Relaxed structures: Ge

In pure Ge, every Ge atom was replaced by C, Si or Sn. Each began in the structure of Ge, and the atoms and the lattice relaxed within its symmetry.

Ge (P63/mmc), relaxed in revTPSS (VASP):
{"group": "P6_3/mmc", "cell": {"a": 4.021, "c": 6.622}, "sites": [["Ge", "4f", "1/3", "2/3", 0.5627]]}

C (P63/mmc), relaxed in revTPSS (VASP):
{"group": "P6_3/mmc", "cell": {"a": 2.504, "c": 4.17}, "sites": [["C", "4f", "1/3", "2/3", 0.5628]]}

Si (P63/mmc), relaxed in revTPSS (VASP):
{"group": "P6_3/mmc", "cell": {"a": 3.829, "c": 6.329}, "sites": [["Si", "4f", "1/3", "2/3", 0.563]]}

Sn (P63/mmc), relaxed in revTPSS (VASP):
{"group": "P6_3/mmc", "cell": {"a": 4.628, "c": 7.598}, "sites": [["Sn", "4f", "1/3", "2/3", 0.5625]]}
